Relaxed structures: TaTiN2

In TaTiN2, every Ti atom was replaced by Al, Cr, Nb or W. Each began in the structure of TaTiN2, and the atoms and the lattice relaxed within its symmetry.

TaCrN2 (P-6), spin-polarized, relaxed in PBEsol (VASP):
{"group": "P-6", "cell": {"a": 5.015, "c": 5.502}, "sites": [["Cr", "1a", 0, 0, 0], ["Cr", "1b", 0, 0, 0.5], ["Cr", "1c", "1/3", "2/3", 0], ["N", "6l", 0.0645, 0.3275, 0.2424], ["Ta", "1d", "1/3", "2/3", 0.5], ["Ta", "2i", "2/3", "1/3", 0.2497]]}

TaWN2 (P-6), relaxed in PBEsol (VASP):
{"group": "P-6", "cell": {"a": 5.138, "c": 5.77}, "sites": [["N", "6l", 0.0598, 0.3321, 0.2472], ["Ta", "1d", "1/3", "2/3", 0.5], ["Ta", "2i", "2/3", "1/3", 0.2506], ["W", "1a", 0, 0, 0], ["W", "1b", 0, 0, 0.5], ["W", "1c", "1/3", "2/3", 0]]}

TaWN2 (P-6), held on the lattice of TaTiN2, relaxed in PBEsol (VASP):
{"group": "P-6", "cell": {"a": 5.112, "c": 5.674}, "sites": [["N", "6l", 0.0604, 0.3321, 0.2473], ["Ta", "1d", "1/3", "2/3", 0.5], ["Ta", "2i", "2/3", "1/3", 0.2506], ["W", "1a", 0, 0, 0], ["W", "1b", 0, 0, 0.5], ["W", "1c", "1/3", "2/3", 0]]}
